Relaxed structures: TeO3

In TeO3, every Te atom was replaced by S, Se or W. Each began in the structure of TeO3, and the atoms and the lattice relaxed within its symmetry.

TeO3 (P6322), relaxed in r2SCAN (VASP):
{"group": "P6_322", "cell": {"a": 4.761, "c": 4.444}, "sites": [["O", "6g", 0, 0.3395, 0], ["Te", "2c", "1/3", "2/3", 0.25]]}

TeO3 (P6322), relaxed in PBEsol (VASP):
{"group": "P6_322", "cell": {"a": 4.789, "c": 4.469}, "sites": [["O", "6g", 0, 0.3345, 0], ["Te", "2c", "1/3", "2/3", 0.25]]}

TeO3 (P6322), relaxed in WC (GPAW):
{"group": "P6_322", "cell": {"a": 4.77, "c": 4.447}, "sites": [["O", "6g", 0, 0.3358, 0], ["Te", "2c", "1/3", "2/3", 0.25]]}

TeO3 (P6322), relaxed in SCAN (VASP):
{"group": "P6_322", "cell": {"a": 4.763, "c": 4.449}, "sites": [["O", "6g", 0, 0.3385, 0], ["Te", "2c", "1/3", "2/3", 0.25]]}

SO3 (P6322), unstable to distortion according to a learned potential, relaxed in r2SCAN (VASP):
{"group": "P6_322", "cell": {"a": 4.218, "c": 3.863}, "sites": [["O", "6g", 0, 0.3387, 0], ["S", "2c", "1/3", "2/3", 0.25]]}

SO3 (P6322), unstable to distortion according to a learned potential, relaxed in PBEsol (VASP):
{"group": "P6_322", "cell": {"a": 4.23, "c": 3.872}, "sites": [["O", "6g", 0, 0.3375, 0], ["S", "2c", "1/3", "2/3", 0.25]]}

SO3 (P6322), unstable to distortion according to a learned potential, relaxed in WC (GPAW):
{"group": "P6_322", "cell": {"a": 4.239, "c": 3.879}, "sites": [["O", "6g", 0, 0.3369, 0], ["S", "2c", "1/3", "2/3", 0.25]]}

SeO3 (P6322), relaxed in r2SCAN (VASP):
{"group": "P6_322", "cell": {"a": 4.51, "c": 4.166}, "sites": [["O", "6g", 0, 0.3313, 0], ["Se", "2c", "1/3", "2/3", 0.25]]}

SeO3 (P6322), relaxed in PBEsol (VASP):
{"group": "P6_322", "cell": {"a": 4.535, "c": 4.193}, "sites": [["O", "6g", 0, 0.328, 0], ["Se", "2c", "1/3", "2/3", 0.25]]}

SeO3 (P6322), relaxed in WC (GPAW):
{"group": "P6_322", "cell": {"a": 4.539, "c": 4.193}, "sites": [["O", "6g", 0, 0.3277, 0], ["Se", "2c", "1/3", "2/3", 0.25]]}

WO3 (P6322), relaxed in WC (GPAW):
{"group": "P6_322", "cell": {"a": 4.933, "c": 4.516}, "sites": [["O", "6g", 0, 0.3813, 0], ["W", "2c", "1/3", "2/3", 0.25]]}

WO3 (P6322), relaxed in SCAN (VASP):
{"group": "P6_322", "cell": {"a": 4.914, "c": 4.517}, "sites": [["O", "6g", 0, 0.3782, 0], ["W", "2c", "1/3", "2/3", 0.25]]}

WO3 (P6322), held on the lattice of TeO3, relaxed in r2SCAN (VASP):
{"group": "P6_322", "cell": {"a": 4.761, "c": 4.444}, "sites": [["O", "6g", 0, 0.3566, 0], ["W", "2c", "1/3", "2/3", 0.25]]}

WO3 (P6322), held on the lattice of TeO3, relaxed in PBEsol (VASP):
{"group": "P6_322", "cell": {"a": 4.789, "c": 4.469}, "sites": [["O", "6g", 0, 0.3612, 0], ["W", "2c", "1/3", "2/3", 0.25]]}

WO3 (P6322), held on the lattice of TeO3, relaxed in WC (GPAW):
{"group": "P6_322", "cell": {"a": 4.77, "c": 4.447}, "sites": [["O", "6g", 0, 0.3599, 0], ["W", "2c", "1/3", "2/3", 0.25]]}
